Orthorhombic WAg3 from first principles

WAg3 was built from WPt3 (Pmmm) by replacing Pt by Ag.

Method
The geometry is from r2SCAN (our DFT code, 500 eV cutoff) under symmetry constraints. Values from the hybrid HSE06 (our DFT code) follow a separate relaxation.

Computing times, on virtual CPUs of a shared Intel Xeon server
Method | k-points | One run
r2SCAN (our DFT code) | 14×10×7 | 76 s on 1 CPU
r2SCAN (VASP) | 14×10×7 | not given
SCAN (VASP) | 14×10×7 | not given
HSE06 (our DFT code) | 11×8×6 | 74 s on 4 CPUs
One run is the wall time to compute the 4-atom cell from scratch, at fixed geometry with those k-points, plus any analysis of its bands, orbitals and charges, which differs between methods.

A machine-learned potential finds that this structure, once disturbed, distorts and gains at least 24 meV per atom. The plasma energy is the unscreened one, from the bands' slopes on the Fermi surface, which was sampled on a fine grid of its own, and not on the k-mesh. It is not the plasmon's energy, which is shifted by transitions between bands. Among metals that have been measured, Drude fits to optical data mostly come within 10% of such values for simple and noble metals. They are up to about 40% lower for transition metals and their compounds, and lower still for strongly correlated ones. The mean over directions is a root mean square. Spin-orbit coupling can matter with W: in tests on metals with 5d elements, it lowered the plasma energy by 5% typically and 17% at most. The product ρλ of resistivity and mean free path follows from the Fermi surface alone, which was sampled on a fine grid of its own, and not on the k-mesh. It assumes one mean free path λ for all electrons, and gives neither ρ nor λ by itself. The smaller it is, the less resistivity a thin film's or wire's surfaces add. As a guide to real films it is rough: among metals that have been measured, fits to resistivity against thickness match it for some, and are larger for most, at times tenfold. The mean over directions is a harmonic one. Spin-orbit coupling can matter with W: in tests on W and Pt, it raised ρλ by 10 to 25%. HSE06 tends to make a metal's bands too wide and its moments too large, so a GGA is often nearer to measurement.

Structure
data_WAg3
_symmetry_space_group_name_H-M 'Pmmm'
_symmetry_Int_Tables_number 47
_cell_length_a 2.692
_cell_length_b 4.219
_cell_length_c 5.907
_cell_angle_alpha 90
_cell_angle_beta 90
_cell_angle_gamma 90
loop_
_atom_site_label
_atom_site_fract_x
_atom_site_fract_y
_atom_site_fract_z
W1 0 0 0
Ag1 0 0 0.5
Ag2 0.5 0.5 0.2405

Properties
Method | Formation energy (eV/atom) | Volume per atom (Å³) | Drude plasma energy (mean over directions), in eV | Resistivity times mean free path, ρλ (mean over directions), in 10⁻¹⁶ Ω m²
r2SCAN | 0.631 | 16.77 | 4.90 | 13.7
HSE06 | 0.702 | 16.94 | n/a | n/a

It has no band gap in r2SCAN, and the states at the Fermi level are mainly W d. It has none in HSE06 either.

Stability
At 0 K, r2SCAN finds no imaginary vibration at the zone centre, though the machine-learned potential PET-OMAD-S finds it unstable, with imaginary vibration in a supercell of 64 atoms (down to 88i cm⁻¹). In r2SCAN it is unstable against its elements.